Relaxed structures: Ba3GeO5

In Ba3GeO5, every Ba atom was replaced by Ca or Sr. Each began in the structure of Ba3GeO5, and the atoms and the lattice relaxed within its symmetry.

Ba3GeO5 (P-43m), relaxed in HSE06 (our DFT code):
{"group": "P-43m", "cell": {"a": 5.564}, "sites": [["Ba", "3c", 0, 0.5, 0.5], ["Ge", "1a", 0, 0, 0], ["O", "1b", 0.5, 0.5, 0.5], ["O", "4e", 0.1827, 0.1827, 0.1827]]}

Ba3GeO5 (P-43m), relaxed in PBEsol (our DFT code):
{"group": "P-43m", "cell": {"a": 5.527}, "sites": [["Ba", "3c", 0, 0.5, 0.5], ["Ge", "1a", 0, 0, 0], ["O", "1b", 0.5, 0.5, 0.5], ["O", "4e", 0.1851, 0.1851, 0.1851]]}

Ba3GeO5 (P-43m), relaxed in rVV10 (VASP):
{"group": "P-43m", "cell": {"a": 5.623}, "sites": [["Ba", "3c", 0, 0.5, 0.5], ["Ge", "1a", 0, 0, 0], ["O", "1b", 0.5, 0.5, 0.5], ["O", "4e", 0.1864, 0.1864, 0.1864]]}

Ba3GeO5 (P-43m), relaxed in r2SCAN+D3(BJ)-ATM (our DFT code):
{"group": "P-43m", "cell": {"a": 5.554}, "sites": [["Ba", "3c", 0, 0.5, 0.5], ["Ge", "1a", 0, 0, 0], ["O", "1b", 0.5, 0.5, 0.5], ["O", "4e", 0.1831, 0.1831, 0.1831]]}

Ba3GeO5 (P-43m), relaxed in TM (VASP):
{"group": "P-43m", "cell": {"a": 5.559}, "sites": [["Ba", "3c", 0, 0.5, 0.5], ["Ge", "1a", 0, 0, 0], ["O", "1b", 0.5, 0.5, 0.5], ["O", "4e", 0.1846, 0.1846, 0.1846]]}

Ba3GeO5 (P-43m), relaxed in HSE12 (our DFT code):
{"group": "P-43m", "cell": {"a": 5.554}, "sites": [["Ba", "3c", 0, 0.5, 0.5], ["Ge", "1a", 0, 0, 0], ["O", "1b", 0.5, 0.5, 0.5], ["O", "4e", 0.1824, 0.1824, 0.1824]]}

Ca3GeO5 (P-43m), relaxed in rVV10 (VASP):
{"group": "P-43m", "cell": {"a": 5.107}, "sites": [["Ca", "3c", 0, 0.5, 0.5], ["Ge", "1a", 0, 0, 0], ["O", "1b", 0.5, 0.5, 0.5], ["O", "4e", 0.2032, 0.2032, 0.2032]]}

Ca3GeO5 (P-43m), relaxed in r2SCAN+D3(BJ)-ATM (our DFT code):
{"group": "P-43m", "cell": {"a": 5.039}, "sites": [["Ca", "3c", 0, 0.5, 0.5], ["Ge", "1a", 0, 0, 0], ["O", "1b", 0.5, 0.5, 0.5], ["O", "4e", 0.1995, 0.1995, 0.1995]]}

Ca3GeO5 (P-43m), relaxed in TM (VASP):
{"group": "P-43m", "cell": {"a": 5.067}, "sites": [["Ca", "3c", 0, 0.5, 0.5], ["Ge", "1a", 0, 0, 0], ["O", "1b", 0.5, 0.5, 0.5], ["O", "4e", 0.2002, 0.2002, 0.2002]]}

Ca3GeO5 (P-43m), relaxed in HSE12 (our DFT code):
{"group": "P-43m", "cell": {"a": 5.049}, "sites": [["Ca", "3c", 0, 0.5, 0.5], ["Ge", "1a", 0, 0, 0], ["O", "1b", 0.5, 0.5, 0.5], ["O", "4e", 0.1984, 0.1984, 0.1984]]}

Sr3GeO5 (P-43m), relaxed in PBEsol (our DFT code):
{"group": "P-43m", "cell": {"a": 5.275}, "sites": [["Ge", "1a", 0, 0, 0], ["O", "1b", 0.5, 0.5, 0.5], ["O", "4e", 0.1929, 0.1929, 0.1929], ["Sr", "3c", 0, 0.5, 0.5]]}

Sr3GeO5 (P-43m), relaxed in rVV10 (VASP):
{"group": "P-43m", "cell": {"a": 5.369}, "sites": [["Ge", "1a", 0, 0, 0], ["O", "1b", 0.5, 0.5, 0.5], ["O", "4e", 0.1943, 0.1943, 0.1943], ["Sr", "3c", 0, 0.5, 0.5]]}

Sr3GeO5 (P-43m), relaxed in r2SCAN+D3(BJ)-ATM (our DFT code):
{"group": "P-43m", "cell": {"a": 5.289}, "sites": [["Ge", "1a", 0, 0, 0], ["O", "1b", 0.5, 0.5, 0.5], ["O", "4e", 0.1912, 0.1912, 0.1912], ["Sr", "3c", 0, 0.5, 0.5]]}

Sr3GeO5 (P-43m), relaxed in TM (VASP):
{"group": "P-43m", "cell": {"a": 5.313}, "sites": [["Ge", "1a", 0, 0, 0], ["O", "1b", 0.5, 0.5, 0.5], ["O", "4e", 0.1921, 0.1921, 0.1921], ["Sr", "3c", 0, 0.5, 0.5]]}

Sr3GeO5 (P-43m), relaxed in HSE12 (our DFT code):
{"group": "P-43m", "cell": {"a": 5.291}, "sites": [["Ge", "1a", 0, 0, 0], ["O", "1b", 0.5, 0.5, 0.5], ["O", "4e", 0.1904, 0.1904, 0.1904], ["Sr", "3c", 0, 0.5, 0.5]]}

Sr3GeO5 (P-43m), held on the lattice of Ba3GeO5, relaxed in HSE06 (our DFT code):
{"group": "P-43m", "cell": {"a": 5.564}, "sites": [["Ge", "1a", 0, 0, 0], ["O", "1b", 0.5, 0.5, 0.5], ["O", "4e", 0.1849, 0.1849, 0.1849], ["Sr", "3c", 0, 0.5, 0.5]]}

Sr3GeO5 (P-43m), held on the lattice of Ba3GeO5, relaxed in PBEsol (our DFT code):
{"group": "P-43m", "cell": {"a": 5.527}, "sites": [["Ge", "1a", 0, 0, 0], ["O", "1b", 0.5, 0.5, 0.5], ["O", "4e", 0.1876, 0.1876, 0.1876], ["Sr", "3c", 0, 0.5, 0.5]]}

Sr3GeO5 (P-43m), held on the lattice of Ba3GeO5, relaxed in r2SCAN (our DFT code):
{"group": "P-43m", "cell": {"a": 5.57}, "sites": [["Ge", "1a", 0, 0, 0], ["O", "1b", 0.5, 0.5, 0.5], ["O", "4e", 0.1853, 0.1853, 0.1853], ["Sr", "3c", 0, 0.5, 0.5]]}

Sr3GeO5 (P-43m), held on the lattice of Ba3GeO5, relaxed in rVV10 (VASP):
{"group": "P-43m", "cell": {"a": 5.623}, "sites": [["Ge", "1a", 0, 0, 0], ["O", "1b", 0.5, 0.5, 0.5], ["O", "4e", 0.1892, 0.1892, 0.1892], ["Sr", "3c", 0, 0.5, 0.5]]}

Sr3GeO5 (P-43m), held on the lattice of Ba3GeO5, relaxed in r2SCAN+D3(BJ)-ATM (our DFT code):
{"group": "P-43m", "cell": {"a": 5.554}, "sites": [["Ge", "1a", 0, 0, 0], ["O", "1b", 0.5, 0.5, 0.5], ["O", "4e", 0.1856, 0.1856, 0.1856], ["Sr", "3c", 0, 0.5, 0.5]]}

Sr3GeO5 (P-43m), held on the lattice of Ba3GeO5, relaxed in TM (VASP):
{"group": "P-43m", "cell": {"a": 5.56}, "sites": [["Ge", "1a", 0, 0, 0], ["O", "1b", 0.5, 0.5, 0.5], ["O", "4e", 0.1871, 0.1871, 0.1871], ["Sr", "3c", 0, 0.5, 0.5]]}

Sr3GeO5 (P-43m), held on the lattice of Ba3GeO5, relaxed in HSE12 (our DFT code):
{"group": "P-43m", "cell": {"a": 5.554}, "sites": [["Ge", "1a", 0, 0, 0], ["O", "1b", 0.5, 0.5, 0.5], ["O", "4e", 0.1847, 0.1847, 0.1847], ["Sr", "3c", 0, 0.5, 0.5]]}
